Computed properties of BaAuSn2Ge (I4mm)

BaAuSn2Ge was modelled from BaAuSn3 (I4mm) by replacing 33.3% of the Sn by Ge in an ordered pattern.

Our DFT code relaxed the cell in r2SCAN, with our DFT code's soft PAW datasets, plane waves to 500 eV, Gaussian smearing of 0.1 eV. A copy was also relaxed with the hybrid HSE06 (our DFT code), PBEsol (our DFT code) and the machine-learned potential SevenNet-l3i5.

Computing times, on virtual CPUs of a shared AMD EPYC server
Method | k-points | One run
r2SCAN (our DFT code) | 8×8×8 | 95 s on 1 CPU
r2SCAN (VASP) | 8×8×8 | not given
PBEsol (our DFT code) | 8×8×8 | 58 s on 1 CPU
r2SCAN+SOC (VASP) | 8×8×8 | not given
HSE06 (our DFT code) | 7×7×7 | 80 s on 6 CPUs
HISS (our DFT code) | 7×7×7 | 82 s on 6 CPUs
SevenNet-l3i5 | n/a | under 1 s on 1 CPU
One run is the wall time to compute the 5-atom cell from scratch, at fixed geometry with those k-points, plus any analysis of its bands, orbitals and charges, which differs between methods.

HSE06 tends to make a metal's bands too wide and its moments too large, so a GGA is often nearer to measurement. The density of states is a broadened average over interpolated bands, and can be 20% or more from the value at the Fermi level itself.

The crystal is tetragonal (I4mm). Its primitive cell in extended XYZ format, in Å:
5
Lattice="-4.9172 0 0 0 4.9172 0 2.4586 -2.4586 -5.4615" pbc="T T T"
Ge 0 0 -4.334
Sn -2.459 0 -2.797
Sn 0 2.459 -2.797
Ba 0 0 -0.001
Au -2.459 2.459 -1.454

Property | r2SCAN | HSE06 | PBEsol | SevenNet-l3i5
Formation energy (eV/atom) | −0.524 | −0.503 | −0.561 | −0.501
Volume per atom (Å³) | 26.41 | 26.34 | 25.64 | 27.33
Bulk modulus (GPa) | n/a | 59 | 63 | 50
Density of states within 0.4 eV of E_F (states/eV per atom) | 0.25 | 0.23 | 0.28 | n/a

It has no band gap in r2SCAN. It has none in HSE06 or HISS either.

At 0 K, r2SCAN finds no imaginary vibration at the zone centre. Its r2SCAN energy of mixing from BaAuSn3 and BaAuGe3 in the I4mm structure is +8 meV/atom.